Pb4Sn2Se5S (C2/m)

This crystal was built from Pb2SnS3 (Imm2) by replacing 83.3% of the S by Se in an ordered pattern.

We optimised the atoms and lattice with plane-wave r2SCAN, keeping the symmetry. For comparison we relaxed it with the hybrid HSE06 and PBEsol.

Computing times, on virtual CPUs of a shared AMD EPYC server
Method | k-points | One run
r2SCAN | 4×4×4 | 94 s on 1 CPU
PBEsol | 4×4×4 | 58 s on 1 CPU
r2SCAN+rVV10 | 4×4×4 | 60 s on 1 CPU
HSE06 | 2×2×2 | 2.1 min on 1 CPU
One run is the wall time to compute the 12-atom cell from scratch, at fixed geometry with those k-points, plus any analysis of its bands, orbitals and charges, which differs between methods. Semilocal runs correct the energies, forces and stresses of HSE06 for a coarse k-mesh, and a single run's time leaves them out.

Spin-orbit coupling is left out of the properties listed below, though the crystal holds Pb. The formation energy's elemental references include the S8 molecule. The HSE06 k-mesh is coarse, which can put its gap about 0.05 eV off.

Property | Method and value
Band gap (eV) | r2SCAN gives 0.24, HSE06 gives 0.39, PBEsol gives 0.00
Formation energy (eV/atom) | r2SCAN gives −0.584, HSE06 gives −0.522, PBEsol gives −0.506
Volume per atom (Å³) | r2SCAN gives 28.33, HSE06 gives 28.26, PBEsol gives 27.22
Bulk modulus (GPa) | PBEsol gives 56
Shear modulus (GPa) | PBEsol gives 31
Debye temperature from elasticity (K) | PBEsol gives 223

The r2SCAN gap is so narrow that the bands may be crossed or inverted.

The polar vibrations of monochalcogenides of Ge, Sn or Pb are sensitive to the pseudopotential, the basis and, with a narrow gap or none, the k-mesh. Under one functional, two programs can differ on them by tens of cm⁻¹, and even on whether the cell is stable, so a difference between methods needn't come from the functional. At 0 K, r2SCAN finds it unstable, with imaginary vibration at the zone centre (down to 93i cm⁻¹).

The crystal is monoclinic (C2/m). Its primitive cell in fractional coordinates:
a, b, c = 7.469, 7.467, 7.471 Å; α, β, γ = 119.98°, 99.65°, 70.41°
Se 0.2466 0.2534 0
Se 0.7466 0.0928 0.6787
Se 0.2466 0.5885 0.6701
Se 0.7466 0.4141 0.3213
Se 0.2466 0.9184 0.3299
S 0.7466 0.7534 0
Sn 0.5015 0.508 0
Sn 0.9916 0.9989 0
Pb 0.4992 0.1634 0.3286
Pb 0.9939 0.6722 0.3286
Pb 0.9939 0.3435 0.6714
Pb 0.4992 0.8347 0.6714